Relaxed structures: Ti8Si7Ge

One point defect at a time was put into Ti8Si7Ge: Si vacancy (site 1 of 5); Ti vacancy (site 1 of 3). The perfect cell has 32 atoms. Its lattice was held, and the atoms relaxed.

A neutral Si vacancy (site 1 of 5) in Ti8Si7Ge (C2/m), 32-atom cell, relaxed in PBEsol:
{"group": "C2/m", "cell": {"a": 17.258, "b": 7.246, "c": 8.322, "beta": 118.52}, "sites": [["Ge", "4i", 0.2495, 0, 0.7493], ["Si", "2a", 0, 0, 0], ["Si", "2b", 0, 0.5, 0], ["Si", "2c", 0, 0, 0.5], ["Si", "4e", 0.25, 0.25, 0], ["Si", "4f", 0.25, 0.25, 0.5], ["Si", "4i", 0.2466, 0.5, 0.7466], ["Si", "8j", 0, 0.2482, 0.2491], ["Ti", "4i", 0.1218, 0.5, 0.3709], ["Ti", "4i", 0.1219, 0.5, 0.8731], ["Ti", "4i", 0.1255, 0, 0.8752], ["Ti", "4i", 0.1255, 0, 0.3763], ["Ti", "8j", 0.1198, 0.2523, 0.62], ["Ti", "8j", 0.1237, 0.245, 0.1239]]}

A neutral Ti vacancy (site 1 of 3) in Ti8Si7Ge (C2/m), 32-atom cell, relaxed in PBEsol:
31
Lattice="0 7.2455 0 -8.3222 0 0.0184 4.1369 3.6228 7.5728" pbc="T T T"
Ti -3.955 3.623 0.123
Ti -3.95 7.246 0.052
Si 0.208 1.805 1.868
Ge -6.086 3.623 1.926
Si -1.825 3.623 1.927
Si 0.208 5.441 1.868
Si -6.045 7.246 1.887
Ge -1.828 7.246 1.903
Si -3.963 1.792 1.952
Si -3.963 5.453 1.952
Ti -3.973 3.623 3.774
Ti 0.219 3.623 3.837
Ti -6.187 5.516 3.831
Ti -1.73 5.455 3.825
Ti -3.957 7.246 3.825
Ti -6.187 8.975 3.831
Ti -1.73 9.036 3.825
Si -3.975 5.415 5.633
Si -3.975 9.076 5.633
Si -1.895 3.623 5.654
Si 2.281 3.623 5.653
Si 0.195 5.478 5.72
Si -1.84 7.246 5.707
Si 2.213 7.246 5.707
Si 0.195 9.013 5.72
Ti -3.982 3.623 7.502
Ti -3.972 7.246 7.474
Ti -1.901 5.406 7.551
Ti 2.266 5.454 7.558
Ti 2.266 9.037 7.558
Ti -1.901 9.085 7.551
